Relaxed structures: MnF2

In MnF2, every Mn atom was replaced by Fe or Ni. Each began in the structure of MnF2, and the atoms and the lattice relaxed within its symmetry.

MnF2 (P42/mnm), spin-polarized, relaxed in PBEsol+U (SIESTA):
{"group": "P4_2/mnm", "cell": {"a": 4.876, "c": 3.319}, "sites": [["F", "4g", 0.1948, 0.1948, 0.5], ["Mn", "2a", 0, 0, 0]]}

NiF2 (P42/mnm), spin-polarized, relaxed in PBEsol+U (SIESTA):
{"group": "P4_2/mnm", "cell": {"a": 4.648, "c": 3.087}, "sites": [["F", "4g", 0.1964, 0.1964, 0.5], ["Ni", "2a", 0, 0, 0]]}

FeF2 (P42/mnm), held on the lattice of MnF2, spin-polarized, relaxed in PBEsol (GPAW) (doubtful):
{"group": "P4_2/mnm", "cell": {"a": 4.878, "c": 3.293}, "sites": [["F", "4g", 0.2033, 0.2033, 0.5], ["Fe", "2a", 0, 0, 0]]}
